Sr2SbNbO6 (Amm2)

This crystal was derived from Pb2SbNbO6 (Pm; itself made from PbSeO3 by substitution) by replacing Pb by Sr.

How was it computed?
GPAW relaxed the cell in PBEsol, with GPAW's PBE PAW data sets, plane waves to 800 eV, Gaussian smearing of 0.02 eV. That geometry also served for the hybrid PBE0 (VASP) and r2SCAN (VASP). A copy was also relaxed with the machine-learned potential MACE-MPA-0.

Computing times, on virtual CPUs of a shared server
Method | k-points | One run
PBEsol (GPAW) | 6×4×6 | 3.4 min on 6 CPUs
r2SCAN (VASP) | 6×4×6 | not given
PBE0 (VASP) | 3×2×3 | not given
MACE-MPA-0 | n/a | under 1 s on 1 CPU
One run is the wall time to compute the 10-atom cell from scratch, at fixed geometry with those k-points, plus any analysis of its bands, orbitals and charges, which differs between methods.

A machine-learned potential finds that this structure, once disturbed, distorts and gains at least 29 meV per atom. The PBE0 k-mesh misses a band edge, which was reached by a step of 0.27 eV along the PBEsol bands.

Where are the atoms?
The crystal is orthorhombic, Amm2 (No. 38), with a = 5.840 Å, b = 4.016 Å, c = 12.567 Å. Its sites are O 4c (0.221, 0, 0.0641), 4c (0.244, 0, 0.8358), 2b (1/2, 0, 0.6097), 2a (0, 0, 0.4457); Nb 2a (0, 0, 0.9284); Sb 2b (1/2, 0, 0.1546); Sr 2b (1/2, 0, 0.4140), 2a (0, 0, 0.6477). Nb has 6 O at 1.84 to 2.14 Å; Sb has 4 O at 1.99 to 2.09 Å.

What does the calculation predict?
Band gap (eV): PBEsol gives 2.62, PBE0 gives 4.60, r2SCAN gives 2.98
Formation energy (eV/atom): PBEsol gives −2.553, MACE-MPA-0 gives −2.583
Volume per atom (Å³): PBEsol gives 14.74, MACE-MPA-0 gives 15.62

In PBEsol the gap is nearly direct; the valence edge is mainly O p; the conduction edge is mainly Nb d.

What is known of its stability?
At 0 K, MACE-MPA-0 finds it unstable, with imaginary vibration at the zone centre (down to 88i cm⁻¹).